Relaxed structures: Cd2STe

In Cd2STe, every Cd atom was replaced by Zn or Hg. Each began in the structure of Cd2STe, and the atoms and the lattice relaxed within its symmetry.

Cd2STe (R3m), relaxed in LDA (CP2K):
{"group": "R3m", "cell": {"a": 4.327, "c": 21.289}, "sites": [["Cd", "3a", 0, 0, 0.0089], ["Cd", "3a", 0, 0, 0.4918], ["S", "3a", 0, 0, 0.1264], ["Te", "3a", 0, 0, 0.6229]]}

Hg2STe (R3m), held on the lattice of Cd2STe, relaxed in PBEsol (VASP):
{"group": "R3m", "cell": {"a": 4.351, "c": 21.432}, "sites": [["Hg", "3a", 0, 0, 0.0089], ["Hg", "3a", 0, 0, 0.4923], ["S", "3a", 0, 0, 0.1261], ["Te", "3a", 0, 0, 0.6227]]}
